Relaxed structures: Cr2Co3

Hydrostatic pressure was applied to Cr2Co3. The atoms and the lattice relaxed at each pressure.

Cr2Co3 (I4/mmm), at 5 GPa, spin-polarized, relaxed in PBEsol (VASP):
{"group": "I4/mmm", "cell": {"a": 2.427, "c": 17.228}, "sites": [["Co", "2a", 0, 0, 0], ["Co", "4e", 0, 0, 0.2003], ["Cr", "4e", 0, 0, 0.3996]]}

Cr2Co3 (I4/mmm), at 10 GPa, spin-polarized, relaxed in PBEsol (VASP):
{"group": "I4/mmm", "cell": {"a": 2.415, "c": 17.133}, "sites": [["Co", "2a", 0, 0, 0], ["Co", "4e", 0, 0, 0.2004], ["Cr", "4e", 0, 0, 0.3995]]}

Cr2Co3 (I4/mmm), at 20 GPa, spin-polarized, relaxed in PBEsol (VASP):
{"group": "I4/mmm", "cell": {"a": 2.392, "c": 16.966}, "sites": [["Co", "2a", 0, 0, 0], ["Co", "4e", 0, 0, 0.2005], ["Cr", "4e", 0, 0, 0.3995]]}
